Relaxed structures: Ga3AlAs4

The Al and Ga atoms of Ga3AlAs4 were arranged in different patterns on the sites that they share. All patterns used one cell of 16 atoms with 8 of these sites, and the atoms and the lattice relaxed.

Ga3AlAs4 (Cm), Cm order with 46% unlike pairs, relaxed in PBEsol (GPAW):
{"group": "Cm", "cell": {"a": 13.213, "b": 8.021, "c": 9.586, "beta": 133.56}, "sites": [["Al", "2a", 0.3337, 0.5, 0.6663], ["Al", "2a", 0.4169, 0, 0.3332], ["As", "2a", 0.1462, 0, 0.6662], ["As", "2a", 0.1465, 0.5, 0.6655], ["As", "2a", 0.2299, 0.5, 0.3333], ["As", "2a", 0.23, 0, 0.3329], ["As", "4b", 0.3963, 0.2492, 0.1664], ["As", "4b", 0.4794, 0.2503, 0.8325], ["Ga", "2a", 0.3332, 0, 0.6663], ["Ga", "2a", 0.4165, 0.5, 0.3321], ["Ga", "4b", 0.0832, 0.25, 0.166], ["Ga", "4b", 0.1667, 0.2505, 0.833]]}

Ga3AlAs4 (Cc), relaxed in PBEsol (GPAW):
{"group": "Cc", "cell": {"a": 8.02, "b": 13.894, "c": 7.728, "beta": 121.25}, "sites": [["Al", "4a", 0.1255, 0.2916, 0.0007], ["As", "4a", 0.1878, 0.4578, 0.1267], ["As", "4a", 0.188, 0.0418, 0.6262], ["As", "4a", 0.4379, 0.2084, 0.1273], ["As", "4a", 0.4383, 0.2914, 0.6262], ["Ga", "4a", 0.1246, 0.2085, 0.5002], ["Ga", "4a", 0.3749, 0.4584, 0.5012], ["Ga", "4a", 0.3752, 0.0417, 0.0003]]}

Ga3AlAs4 (P1), Cm order with 42% unlike pairs, relaxed in PBEsol (GPAW):
16
Lattice="-6.6065 4.011 0.0016 6.6055 4.0093 -0.0015 0 -4.0087 -6.9474" pbc="T T T"
As -4.147 0 -5.786
Ga -0.005 0.003 -5.784
As 2.468 0.003 -5.786
Al -0.011 4.008 -5.787
As -0.831 -2.008 -4.629
Ga -3.308 2.005 -4.629
As -0.835 2.01 -4.625
Ga 3.304 2.009 -4.627
As -4.138 2.008 -2.31
Al -0.01 2.002 -2.314
As 2.459 2.004 -2.314
Ga -0.006 6.018 -2.31
As -0.835 0.004 -1.151
Ga -3.302 4.014 -1.152
As -0.832 4.006 -1.156
Ga 3.298 4.008 -1.157
